Relaxed structures: MgCd2HgTe4

Hydrostatic pressure was applied to MgCd2HgTe4. The atoms and the lattice relaxed at each pressure.

MgCd2HgTe4 (P-42m), relaxed in LDA (VASP):
{"group": "P-42m", "cell": {"a": 6.412, "c": 6.434}, "sites": [["Cd", "2f", 0, 0.5, 0.5], ["Hg", "1d", 0.5, 0.5, 0], ["Mg", "1a", 0, 0, 0], ["Te", "4n", 0.2476, 0.2476, 0.7503]]}

MgCd2HgTe4 (P-42m), relaxed in SG4 (VASP):
{"group": "P-42m", "cell": {"a": 6.476, "c": 6.494}, "sites": [["Cd", "2f", 0, 0.5, 0.5], ["Hg", "1d", 0.5, 0.5, 0], ["Mg", "1a", 0, 0, 0], ["Te", "4n", 0.2475, 0.2475, 0.7511]]}

MgCd2HgTe4 (P-42m), relaxed in r2SCAN+D3(BJ) (our DFT code):
{"group": "P-42m", "cell": {"a": 6.491, "c": 6.512}, "sites": [["Cd", "2f", 0, 0.5, 0.5], ["Hg", "1d", 0.5, 0.5, 0], ["Mg", "1a", 0, 0, 0], ["Te", "4n", 0.2465, 0.2465, 0.7518]]}

MgCd2HgTe4 (P-42m), at 1 GPa, relaxed in HSE06 (our DFT code):
{"group": "P-42m", "cell": {"a": 6.48, "c": 6.497}, "sites": [["Cd", "2f", 0, 0.5, 0.5], ["Hg", "1d", 0.5, 0.5, 0], ["Mg", "1a", 0, 0, 0], ["Te", "4n", 0.2469, 0.2469, 0.7523]]}

MgCd2HgTe4 (P-42m), at 1 GPa, relaxed in PBEsol (our DFT code):
{"group": "P-42m", "cell": {"a": 6.423, "c": 6.445}, "sites": [["Cd", "2f", 0, 0.5, 0.5], ["Hg", "1d", 0.5, 0.5, 0], ["Mg", "1a", 0, 0, 0], ["Te", "4n", 0.2475, 0.2475, 0.7508]]}

MgCd2HgTe4 (P-42m), at 1 GPa, relaxed in r2SCAN (our DFT code):
{"group": "P-42m", "cell": {"a": 6.479, "c": 6.501}, "sites": [["Cd", "2f", 0, 0.5, 0.5], ["Hg", "1d", 0.5, 0.5, 0], ["Mg", "1a", 0, 0, 0], ["Te", "4n", 0.2464, 0.2464, 0.7519]]}

MgCd2HgTe4 (P-42m), at 1 GPa, relaxed in SG4 (VASP):
{"group": "P-42m", "cell": {"a": 6.424, "c": 6.445}, "sites": [["Cd", "2f", 0, 0.5, 0.5], ["Hg", "1d", 0.5, 0.5, 0], ["Mg", "1a", 0, 0, 0], ["Te", "4n", 0.2472, 0.2472, 0.7513]]}

MgCd2HgTe4 (P-42m), at 1 GPa, relaxed in r2SCAN+D3(BJ) (our DFT code):
{"group": "P-42m", "cell": {"a": 6.44, "c": 6.465}, "sites": [["Cd", "2f", 0, 0.5, 0.5], ["Hg", "1d", 0.5, 0.5, 0], ["Mg", "1a", 0, 0, 0], ["Te", "4n", 0.2463, 0.2463, 0.752]]}

MgCd2HgTe4 (P-42m), at 1 GPa, relaxed in HISS (our DFT code):
{"group": "P-42m", "cell": {"a": 6.451, "c": 6.468}, "sites": [["Cd", "2f", 0, 0.5, 0.5], ["Hg", "1d", 0.5, 0.5, 0], ["Mg", "1a", 0, 0, 0], ["Te", "4n", 0.2476, 0.2476, 0.752]]}

MgCd2HgTe4 (P-42m), at 1 GPa, relaxed in LDA (SIESTA):
{"group": "P-42m", "cell": {"a": 6.392, "c": 6.429}, "sites": [["Cd", "2f", 0, 0.5, 0.5], ["Hg", "1d", 0.5, 0.5, 0], ["Mg", "1a", 0, 0, 0], ["Te", "4n", 0.2471, 0.2471, 0.7502]]}

MgCd2HgTe4 (P-42m), at 2 GPa, relaxed in HSE06 (our DFT code):
{"group": "P-42m", "cell": {"a": 6.432, "c": 6.452}, "sites": [["Cd", "2f", 0, 0.5, 0.5], ["Hg", "1d", 0.5, 0.5, 0], ["Mg", "1a", 0, 0, 0], ["Te", "4n", 0.2467, 0.2467, 0.7525]]}

MgCd2HgTe4 (P-42m), at 2 GPa, relaxed in PBEsol (our DFT code):
{"group": "P-42m", "cell": {"a": 6.377, "c": 6.402}, "sites": [["Cd", "2f", 0, 0.5, 0.5], ["Hg", "1d", 0.5, 0.5, 0], ["Mg", "1a", 0, 0, 0], ["Te", "4n", 0.2472, 0.2472, 0.751]]}

MgCd2HgTe4 (P-42m), at 2 GPa, relaxed in r2SCAN (our DFT code):
{"group": "P-42m", "cell": {"a": 6.431, "c": 6.456}, "sites": [["Cd", "2f", 0, 0.5, 0.5], ["Hg", "1d", 0.5, 0.5, 0], ["Mg", "1a", 0, 0, 0], ["Te", "4n", 0.2462, 0.2462, 0.752]]}

MgCd2HgTe4 (P-42m), at 2 GPa, relaxed in SG4 (VASP):
{"group": "P-42m", "cell": {"a": 6.377, "c": 6.402}, "sites": [["Cd", "2f", 0, 0.5, 0.5], ["Hg", "1d", 0.5, 0.5, 0], ["Mg", "1a", 0, 0, 0], ["Te", "4n", 0.247, 0.247, 0.7515]]}

MgCd2HgTe4 (P-42m), at 2 GPa, relaxed in r2SCAN+D3(BJ) (our DFT code):
{"group": "P-42m", "cell": {"a": 6.394, "c": 6.423}, "sites": [["Cd", "2f", 0, 0.5, 0.5], ["Hg", "1d", 0.5, 0.5, 0], ["Mg", "1a", 0, 0, 0], ["Te", "4n", 0.2461, 0.2461, 0.7521]]}

MgCd2HgTe4 (P-42m), at 2 GPa, relaxed in HISS (our DFT code):
{"group": "P-42m", "cell": {"a": 6.406, "c": 6.425}, "sites": [["Cd", "2f", 0, 0.5, 0.5], ["Hg", "1d", 0.5, 0.5, 0], ["Mg", "1a", 0, 0, 0], ["Te", "4n", 0.2473, 0.2473, 0.7522]]}

MgCd2HgTe4 (P-42m), at 2 GPa, relaxed in LDA (SIESTA):
{"group": "P-42m", "cell": {"a": 6.348, "c": 6.392}, "sites": [["Cd", "2f", 0, 0.5, 0.5], ["Hg", "1d", 0.5, 0.5, 0], ["Mg", "1a", 0, 0, 0], ["Te", "4n", 0.2467, 0.2467, 0.7503]]}

MgCd2HgTe4 (P-42m), at 3 GPa, relaxed in HSE06 (our DFT code):
{"group": "P-42m", "cell": {"a": 6.388, "c": 6.412}, "sites": [["Cd", "2f", 0, 0.5, 0.5], ["Hg", "1d", 0.5, 0.5, 0], ["Mg", "1a", 0, 0, 0], ["Te", "4n", 0.2464, 0.2464, 0.7526]]}

MgCd2HgTe4 (P-42m), at 3 GPa, relaxed in PBEsol (our DFT code):
{"group": "P-42m", "cell": {"a": 6.334, "c": 6.362}, "sites": [["Cd", "2f", 0, 0.5, 0.5], ["Hg", "1d", 0.5, 0.5, 0], ["Mg", "1a", 0, 0, 0], ["Te", "4n", 0.2469, 0.2469, 0.7511]]}

MgCd2HgTe4 (P-42m), at 3 GPa, relaxed in r2SCAN (our DFT code):
{"group": "P-42m", "cell": {"a": 6.387, "c": 6.416}, "sites": [["Cd", "2f", 0, 0.5, 0.5], ["Hg", "1d", 0.5, 0.5, 0], ["Mg", "1a", 0, 0, 0], ["Te", "4n", 0.246, 0.246, 0.7522]]}

MgCd2HgTe4 (P-42m), at 3 GPa, relaxed in SG4 (VASP):
{"group": "P-42m", "cell": {"a": 6.334, "c": 6.363}, "sites": [["Cd", "2f", 0, 0.5, 0.5], ["Hg", "1d", 0.5, 0.5, 0], ["Mg", "1a", 0, 0, 0], ["Te", "4n", 0.2467, 0.2467, 0.7516]]}

MgCd2HgTe4 (P-42m), at 3 GPa, relaxed in r2SCAN+D3(BJ) (our DFT code):
{"group": "P-42m", "cell": {"a": 6.352, "c": 6.385}, "sites": [["Cd", "2f", 0, 0.5, 0.5], ["Hg", "1d", 0.5, 0.5, 0], ["Mg", "1a", 0, 0, 0], ["Te", "4n", 0.2459, 0.2459, 0.7523]]}

MgCd2HgTe4 (P-42m), at 3 GPa, relaxed in HISS (our DFT code):
{"group": "P-42m", "cell": {"a": 6.365, "c": 6.387}, "sites": [["Cd", "2f", 0, 0.5, 0.5], ["Hg", "1d", 0.5, 0.5, 0], ["Mg", "1a", 0, 0, 0], ["Te", "4n", 0.2471, 0.2471, 0.7523]]}

MgCd2HgTe4 (P-42m), at 3 GPa, relaxed in LDA (SIESTA):
{"group": "P-42m", "cell": {"a": 6.309, "c": 6.359}, "sites": [["Cd", "2f", 0, 0.5, 0.5], ["Hg", "1d", 0.5, 0.5, 0], ["Mg", "1a", 0, 0, 0], ["Te", "4n", 0.2464, 0.2464, 0.7505]]}

MgCd2HgTe4 (P-42m), at 4 GPa, relaxed in HSE06 (our DFT code):
{"group": "P-42m", "cell": {"a": 6.347, "c": 6.375}, "sites": [["Cd", "2f", 0, 0.5, 0.5], ["Hg", "1d", 0.5, 0.5, 0], ["Mg", "1a", 0, 0, 0], ["Te", "4n", 0.2462, 0.2462, 0.7527]]}

MgCd2HgTe4 (P-42m), at 4 GPa, relaxed in PBEsol (our DFT code):
{"group": "P-42m", "cell": {"a": 6.294, "c": 6.328}, "sites": [["Cd", "2f", 0, 0.5, 0.5], ["Hg", "1d", 0.5, 0.5, 0], ["Mg", "1a", 0, 0, 0], ["Te", "4n", 0.2467, 0.2467, 0.7513]]}

MgCd2HgTe4 (P-42m), at 4 GPa, relaxed in r2SCAN (our DFT code):
{"group": "P-42m", "cell": {"a": 6.347, "c": 6.38}, "sites": [["Cd", "2f", 0, 0.5, 0.5], ["Hg", "1d", 0.5, 0.5, 0], ["Mg", "1a", 0, 0, 0], ["Te", "4n", 0.2458, 0.2458, 0.7523]]}

MgCd2HgTe4 (P-42m), at 4 GPa, relaxed in LDA (VASP):
{"group": "P-42m", "cell": {"a": 6.247, "c": 6.284}, "sites": [["Cd", "2f", 0, 0.5, 0.5], ["Hg", "1d", 0.5, 0.5, 0], ["Mg", "1a", 0, 0, 0], ["Te", "4n", 0.2464, 0.2464, 0.751]]}

MgCd2HgTe4 (P-42m), at 4 GPa, relaxed in SG4 (VASP):
{"group": "P-42m", "cell": {"a": 6.295, "c": 6.329}, "sites": [["Cd", "2f", 0, 0.5, 0.5], ["Hg", "1d", 0.5, 0.5, 0], ["Mg", "1a", 0, 0, 0], ["Te", "4n", 0.2464, 0.2464, 0.7518]]}

MgCd2HgTe4 (P-42m), at 4 GPa, relaxed in r2SCAN+D3(BJ) (our DFT code):
{"group": "P-42m", "cell": {"a": 6.314, "c": 6.351}, "sites": [["Cd", "2f", 0, 0.5, 0.5], ["Hg", "1d", 0.5, 0.5, 0], ["Mg", "1a", 0, 0, 0], ["Te", "4n", 0.2457, 0.2457, 0.7524]]}

MgCd2HgTe4 (P-42m), at 4 GPa, relaxed in HISS (our DFT code):
{"group": "P-42m", "cell": {"a": 6.328, "c": 6.351}, "sites": [["Cd", "2f", 0, 0.5, 0.5], ["Hg", "1d", 0.5, 0.5, 0], ["Mg", "1a", 0, 0, 0], ["Te", "4n", 0.2468, 0.2468, 0.7524]]}
